Crystal record: CdSn2Te2Se (C2)

CdSn2Te2Se was derived from PbSn2Te3 (Immm) by replacing 33.3% of the Te by Se in an ordered pattern, then replacing Pb by Cd.

How was it computed?
r2SCAN: meta-GGA DFT (our DFT code), gave the structure
HSE06: hybrid DFT (our DFT code), at the r2SCAN geometry
PBEsol: plane-wave DFT (our DFT code), relaxed for itself

Computing times, on virtual CPUs of a shared AMD EPYC server
Method | k-points | One run
r2SCAN (our DFT code) | 5×5×5 | 3.7 min on 2 CPUs
r2SCAN (GPAW) | 5×5×5 | not given
PBEsol (our DFT code) | 5×5×5 | 2.5 min on 1 CPU
r2SCAN+SOC (our DFT code) | 5×5×5 | 3.3 min on 6 CPUs
HISS+SOC (our DFT code) | 3×3×3 | 4.1 min on 12 CPUs
HSE06 (our DFT code) | 5×5×5 | 1.9 min on 12 CPUs
One run is the wall time to compute the 12-atom cell from scratch, at fixed geometry with those k-points, plus any analysis of its bands, orbitals and charges, which differs between methods.

A machine-learned potential finds that this structure, once disturbed, distorts and gains at least 6 meV per atom. HSE06 tends to make a metal's bands too wide and its moments too large, so a GGA is often nearer to measurement. The density of states is a broadened average over interpolated bands, and can be 20% or more from the value at the Fermi level itself.

What does the calculation predict?
Property | Method and value
Formation energy (eV/atom) | r2SCAN gives −0.350, PBEsol gives −0.321
Volume per atom (Å³) | r2SCAN gives 29.40, PBEsol gives 28.14
Density of states within 0.4 eV of E_F (states/eV per atom) | r2SCAN gives 0.14, HSE06 gives 0.09, PBEsol gives 0.21

It has no band gap in r2SCAN. It has none in HSE06 either.

What is known of its stability?
At 0 K, the machine-learned potential PET-OMat-S finds it unstable, with imaginary vibration at the zone centre (down to 46i cm⁻¹).

Where are the atoms?
{"space_group": "C2 (No. 5)", "abc_angstrom": [7.586, 13.03, 7.594], "angles": [90, 109.94, 90], "sites": [["Sn", "4c", 0.2357, 0.5852, 0.2558], ["Sn", "4c", 0.2396, 0.9107, 0.2367], ["Se", "2a", 0, 0.7589, 0], ["Te", "2b", 0, 0.2525, 0.5], ["Te", "2a", 0, 0.4075, 0], ["Te", "2b", 0, 0.9147, 0.5], ["Te", "2a", 0, 0.0953, 0], ["Se", "2b", 0, 0.5975, 0.5], ["Cd", "4c", 0.265, 0.241, 0.2564]]}